Crystal record: Mn4In3Al2O14 (P321)

The starting structure is that of Pb3Ga2Ge4O14 (P321), with Ge replaced by Mn, Pb replaced by In, and Ga replaced by Al.

VASP relaxed the atoms and the lattice in PBE+U, with PBE PAW potentials (O, Al, Mn_pv, In_d), a 520 eV cutoff, Gaussian smearing of 0.05 eV, U = 3.9 eV on Mn d and 4×4×5 k-points along the computed cell's own vectors. r2SCAN was run once at that geometry, with no U, from the same starting spins. The spins are collinear and spin–orbit coupling is left out, so no moment has an orbital part. An atom's moment is the part within a sphere round it, so the atoms' moments needn't add up to the cell's. In a test, such moments on V to Ni lay typically 0.2 to 0.4 μB from measured ordered moments. In a test, a search of spin orders like the one below ended with antiparallel spins for three in four known antiferromagnets, and with parallel ones for seven in eight ferromagnets.

Computing times, on virtual CPUs of a shared server
Method | k-points | Work | Runs | Total CPU time
PBE+U (VASP) | 4×4×5 | 1 cell of 23 atoms, relaxed | 7 | 2.4 h
r2SCAN (VASP) | 4×4×5 | 1 cell of 23 atoms, fixed geometry | 1 | 50 min
A total includes any relaxation, mostly from another method's geometry, and further runs for band edges, spin states, other properties or references, whose cells and meshes can differ.

A machine-learned potential finds that the relaxed structure, once disturbed, distorts and gains about 67 meV per atom or more. The PBE+U formation energy is against the pure elements, each relaxed by the same method but with no U on Mn. It includes the fitted corrections of Wang et al. (2021) that the Materials Project uses: −0.687 eV for each O and −1.668 eV for each Mn. In a test on known compounds, such values lay typically 0.05 eV per atom from measured enthalpies, and over 0.18 in one case of ten. It doesn't show whether the crystal is stable against other compounds.

Property | Method and value
Net spin moment of the 23-atom cell | PBE+U gives 15.00 μB, r2SCAN gives 15.00 μB
Formation energy | PBE+U gives −2.090 eV/atom
Volume | PBE+U gives 11.83 Å³ per atom

In PBE+U the state given has parallel spins, and a gap at the computed k-points. Its spins started with sizes of 5 μB on Mn. The crystal was first relaxed from a start with parallel spins, and two other patterns of signs were then tried at that geometry. The first state is the one given. The nearest other had antiparallel spins that don't cancel, with a net moment of 1.00 μB for this cell, and lay 37 meV per atom of Mn above it. An order that wasn't tried may lie lower. The relaxation kept the symmetry of the atoms and their starting spins. Any distortions of under 0.02 Å were then averaged out.

The crystal is trigonal (P321). Its 23-atom cell in fractional coordinates:
a, b, c = 7.854, 7.854, 5.093 Å; α, β, γ = 90°, 90°, 120°
O 0.6667 0.3333 0.7932
O 0.5307 0.66 0.7149
O 0.34 0.8708 0.7149
O 0.7774 0.943 0.2342
O 0.1655 0.2226 0.2342
O 0.8708 0.34 0.2851
O 0.8345 0.057 0.7658
O 0.4693 0.1292 0.2851
O 0.66 0.5307 0.2851
O 0.057 0.8345 0.2342
O 0.943 0.7774 0.7658
O 0.1292 0.4693 0.7149
O 0.3333 0.6667 0.2068
O 0.2226 0.1655 0.7658
Al 0.6667 0.3333 0.4456
Al 0.3333 0.6667 0.5544
Mn 0.227 0 0.5
Mn 0 0 0
Mn 0 0.227 0.5
Mn 0.773 0.773 0.5
In 0.5658 0 0
In 0 0.5658 0
In 0.4342 0.4342 0

Spin moments in μB, in the same order of atoms:
PBE+U: 0.00 0.01 0.01 −0.10 −0.10 0.01 −0.10 0.01 0.01 −0.10 −0.10 0.01 0.00 −0.10 0.01 0.01 3.86 3.42 3.86 3.86 0.04 0.04 0.04
r2SCAN: 0.01 0.03 0.03 −0.03 −0.03 0.03 −0.03 0.03 0.03 −0.03 −0.03 0.03 0.01 −0.03 0.01 0.01 3.69 3.22 3.69 3.69 0.04 0.04 0.04